Computed properties of Nb2W2Mo (Fmm2)

The starting structure is that of W (Im-3m), with 2/5 of the W replaced by Nb and 1/5 of the W replaced by Mo in one ordered arrangement.

How was it computed?
We optimised the atoms and lattice with plane-wave r2SCAN in our DFT code, keeping the symmetry. We then ran the hybrid HSE06 (our DFT code) on the result. For comparison we relaxed it with PBEsol (our DFT code).

Computing times, on virtual CPUs of a shared AMD EPYC server
Method | k-points | One run
r2SCAN (our DFT code) | 15×15×15 | 2.5 min on 2 CPUs
r2SCAN (VASP) | 15×15×15 | not given
PBEsol (our DFT code) | 15×15×15 | 90 s on 2 CPUs
r2SCAN+rVV10 (our DFT code) | 15×15×15 | 2 min on 2 CPUs
HSE06 (our DFT code) | 14×14×14 | 96 s on 16 CPUs
HISS (our DFT code) | 14×14×14 | 1.9 min on 16 CPUs
One run is the wall time to compute the 5-atom cell from scratch, at fixed geometry with those k-points, plus any analysis of its bands, orbitals and charges, which differs between methods.

HSE06 tends to make a metal's bands too wide and its moments too large, so a GGA is often nearer to measurement. The density of states is a broadened average over interpolated bands, and can be 20% or more from the value at the Fermi level itself.

Where are the atoms?
The crystal is orthorhombic (Fmm2). Its primitive cell in POSCAR format:
Nb2W2Mo
1.0
1.5989 2.2705 0
-1.5989 2.2705 0
1.5989 0 11.426
Nb Mo W
2 1 2
Direct
0.5961 0.4039 0.8078
0.2032 0.7968 0.5935
0.9961 0.0039 0.0078
0.8042 0.1958 0.3917
0.4004 0.5996 0.1992

What is known of its stability?
At 0 K, PBEsol finds no imaginary vibration at the zone centre.

What does the calculation predict?
Formation energy (eV/atom): r2SCAN gives −0.041, PBEsol gives −0.047
Volume per atom (Å³): r2SCAN gives 16.59, PBEsol gives 16.26
Bulk modulus (GPa): PBEsol gives 251
Density of states at E_F (states/eV per atom): r2SCAN gives 0.53, HSE06 gives 0.47, PBEsol gives 0.53
Shear modulus (GPa): PBEsol gives 104
Debye temperature from elasticity (K): PBEsol gives 368

It has no band gap in r2SCAN, and the states at the Fermi level are mainly Nb d and W d. It has none in HSE06 or HISS either. The machine-learned potential PET-OMAD-S disagrees on the shear modulus, giving 74 GPa.